Relaxed structures: IrCoNiAl3

In IrCoNiAl3, every Co atom was replaced by Ru or Rh. Each began in the structure of IrCoNiAl3, and the atoms and the lattice relaxed within its symmetry.

IrCoNiAl3 (P3m1), spin-polarized, relaxed in LDA (GPAW):
{"group": "P3m1", "cell": {"a": 4.073, "c": 5.002}, "sites": [["Al", "1a", 0, 0, 0.5018], ["Al", "1b", "1/3", "2/3", 0.1799], ["Al", "1c", "2/3", "1/3", 0.8175], ["Co", "1b", "1/3", "2/3", 0.6712], ["Ir", "1a", 0, 0, 0.0005], ["Ni", "1c", "2/3", "1/3", 0.3291]]}

IrCoNiAl3 (P3m1), spin-polarized, relaxed in vdW-DF-cx (SIESTA):
{"group": "P3m1", "cell": {"a": 4.124, "c": 5.064}, "sites": [["Al", "1a", 0, 0, 0.5017], ["Al", "1b", "1/3", "2/3", 0.1794], ["Al", "1c", "2/3", "1/3", 0.8182], ["Co", "1b", "1/3", "2/3", 0.672], ["Ir", "1a", 0, 0, 0.0006], ["Ni", "1c", "2/3", "1/3", 0.3281]]}

IrRuNiAl3 (P3m1), relaxed in vdW-DF-cx (SIESTA):
{"group": "P3m1", "cell": {"a": 4.19, "c": 5.128}, "sites": [["Al", "1a", 0, 0, 0.4972], ["Al", "1b", "1/3", "2/3", 0.172], ["Al", "1c", "2/3", "1/3", 0.8301], ["Ir", "1a", 0, 0, 0.0043], ["Ni", "1c", "2/3", "1/3", 0.3321], ["Ru", "1b", "1/3", "2/3", 0.6642]]}

IrRhNiAl3 (P3m1), relaxed in LDA (GPAW):
{"group": "P3m1", "cell": {"a": 4.148, "c": 5.086}, "sites": [["Al", "1a", 0, 0, 0.4952], ["Al", "1b", "1/3", "2/3", 0.1749], ["Al", "1c", "2/3", "1/3", 0.8306], ["Ir", "1a", 0, 0, 0.004], ["Ni", "1c", "2/3", "1/3", 0.3285], ["Rh", "1b", "1/3", "2/3", 0.6668]]}

IrRhNiAl3 (P3m1), relaxed in vdW-DF-cx (SIESTA):
{"group": "P3m1", "cell": {"a": 4.196, "c": 5.146}, "sites": [["Al", "1a", 0, 0, 0.4956], ["Al", "1b", "1/3", "2/3", 0.174], ["Al", "1c", "2/3", "1/3", 0.831], ["Ir", "1a", 0, 0, 0.004], ["Ni", "1c", "2/3", "1/3", 0.329], ["Rh", "1b", "1/3", "2/3", 0.6662]]}
